Zr2I3Br3 (Pm)

The starting structure is that of MoBr3 (P6_3/mcm), with Mo replaced by Zr and half of the Br replaced by I in one ordered arrangement.

VASP relaxed the cell in PBE+D3(BJ), with PBE PAW potentials (Br, Zr_sv, I), a 450 eV cutoff, Gaussian smearing of 0.02 eV. That geometry also served for the hybrid HSE06 (Quantum ESPRESSO). A copy was also relaxed with the machine-learned potential PET-OMat-S+D3(BJ).

Computing times, on virtual CPUs of a shared server
Method | k-points | One run
PBE+D3(BJ) (VASP) | 4×4×4 | not given
r2SCAN+rVV10 (VASP) | 4×4×4 | not given
HSE06 (Quantum ESPRESSO) | 2×2×2 | 9.9 min on 4 CPUs
PET-OMat-S+D3(BJ) | n/a | under 1 s on 1 CPU
One run is the wall time to compute the 8-atom cell from scratch, at fixed geometry with those k-points, plus any analysis of its bands, orbitals and charges, which differs between methods.

Spin-orbit coupling is left out of the properties listed below, though the crystal holds I. The formation energy's elemental references include the Br2 molecule and the I2 molecule.

{"space_group": "Pm (No. 6)", "abc_angstrom": [6.829, 6.34, 7.077], "angles": [90, 117.94, 90], "sites": [["Br", "1a", 0.6758, 0, 0.9916], ["Br", "1b", 0.3129, 0.5, 0.988], ["Br", "1a", 0.0136, 0, 0.6912], ["Zr", "2c", 0.0018, 0.2427, 0.9996], ["I", "1a", 0.3506, 0, 0.332], ["I", "1b", 0.6595, 0.5, 0.6675], ["I", "1b", 0.984, 0.5, 0.3306]]}

Property | PBE+D3(BJ) | HSE06 | PET-OMat-S+D3(BJ)
Band gap (eV) | 0.00 | 0.38 | n/a
Formation energy (eV/atom) | −1.438 | n/a | −1.479
Volume per atom (Å³) | 33.84 | n/a | 33.57
Bulk modulus (GPa) | n/a | n/a | 15
Highest TO phonon at Γ (cm⁻¹) | 237 | n/a | 239

It has no band gap in PBE+D3(BJ).

At 0 K, PBE+D3(BJ) finds no imaginary vibration at the zone centre.